Crystal record: Bi6Se5 (C2/m)

This crystal was modelled from Sc6Se5 (C2/m) by replacing Sc by Bi.

We optimised the atoms and lattice with plane-wave PBEsol in our DFT code, keeping the symmetry. For comparison we relaxed it with the hybrid HSE06 (our DFT code), the hybrid HSE12s+SOC (our DFT code) and the machine-learned potential PET-MAD-S 1.6.

Computing times, on virtual CPUs of a shared Intel Xeon server
Method | k-points | One run
PBEsol (our DFT code) | 6×6×5 | 3.3 min on 1 CPU
r2SCAN (our DFT code) | 6×6×5 | 1.8 min on 2 CPUs
HSE12s+SOC (our DFT code) | 6×6×5 | 9.7 min on 16 CPUs
HSE06 (our DFT code) | 6×6×5 | 80 s on 12 CPUs
PET-MAD-S 1.6 | n/a | under 1 s on 1 CPU
One run is the wall time to compute the 11-atom cell from scratch, at fixed geometry with those k-points, plus any analysis of its bands, orbitals and charges, which differs between methods.

A machine-learned potential finds that this structure, once disturbed, distorts and gains at least 42 meV per atom. HSE06 tends to make a metal's bands too wide and its moments too large, so a GGA is often nearer to measurement. HSE12s+SOC tends to make a metal's bands too wide and its moments too large, so a GGA is often nearer to measurement. HSE12s is a refit of the screened hybrid HSE06, with more exact exchange of half the range. The density of states is a broadened average over interpolated bands, and can be 20% or more from the value at the Fermi level itself.

The crystal is monoclinic, C2/m (No. 12), with a = 7.203 Å, b = 12.568 Å, c = 7.198 Å, β = 109.6°. Its sites are Bi 4i (0.715, 0, 0.264), 8j (0.296, 0.1333, 0.292); Se 2a (0, 0, 0), 4g (0, 0.3293, 0), 4h (0, 0.1628, 1/2).

Property | PBEsol | HSE06 | HSE12s+SOC | PET-MAD-S 1.6
Formation energy (eV/atom) | −0.178 | −0.120 | n/a | −0.168
Volume per atom (Å³) | 27.90 | 29.40 | 29.16 | 29.96
Bulk modulus (GPa) | 43 | n/a | n/a | 34
Density of states within 0.4 eV of E_F (states/eV per atom) | 0.44 | 0.37 | 0.42 | n/a
Shear modulus (GPa) | 18 | n/a | n/a | 13
Debye temperature from elasticity (K) | 154 | n/a | n/a | 134
Highest phonon at Γ (cm⁻¹) | 130 | n/a | n/a | 141

It has no band gap in PBEsol, and the states at the Fermi level are mainly Bi p and Se p. It has none in HSE12s+SOC or HSE06 either. GAM in the program VASP disagrees on the volume per atom, giving 33.15 Å³.

At 0 K, PBEsol finds it unstable, with imaginary vibration at the zone centre (down to 50i cm⁻¹).